Relaxed structures: InSb

Superlattices of InSb and GaSb were built with (001) interfaces. Each has n planes of In and then n of Ga, and n was varied. Each stands free: its atoms and lattice relaxed, so the two kinds of layer share one in-plane lattice. The two pure crystals are given unstrained, in the same structure.

InGaSb2 (P-4m2), 1 + 1 superlattice, relaxed in PBE:
{"group": "P-4m2", "cell": {"a": 4.544, "c": 6.434}, "sites": [["Ga", "1a", 0, 0, 0], ["In", "1c", 0.5, 0.5, 0.5], ["Sb", "2g", 0, 0.5, 0.7669]]}

InGaSb2 (P-4m2), 2 + 2 superlattice, relaxed in PBE:
{"group": "P-4m2", "cell": {"a": 4.544, "c": 12.872}, "sites": [["Ga", "2g", 0, 0.5, 0.1172], ["In", "2g", 0, 0.5, 0.6328], ["Sb", "1a", 0, 0, 0], ["Sb", "1d", 0, 0, 0.5], ["Sb", "2f", 0.5, 0.5, 0.2336]]}

InGaSb2 (P-4m2), 3 + 3 superlattice, relaxed in PBE:
{"group": "P-4m2", "cell": {"a": 4.544, "c": 19.32}, "sites": [["Ga", "1b", 0.5, 0.5, 0], ["Ga", "2e", 0, 0, 0.1561], ["In", "1d", 0, 0, 0.5], ["In", "2f", 0.5, 0.5, 0.3228], ["Sb", "2g", 0, 0.5, 0.078], ["Sb", "2g", 0, 0.5, 0.4114], ["Sb", "2g", 0, 0.5, 0.7663]]}
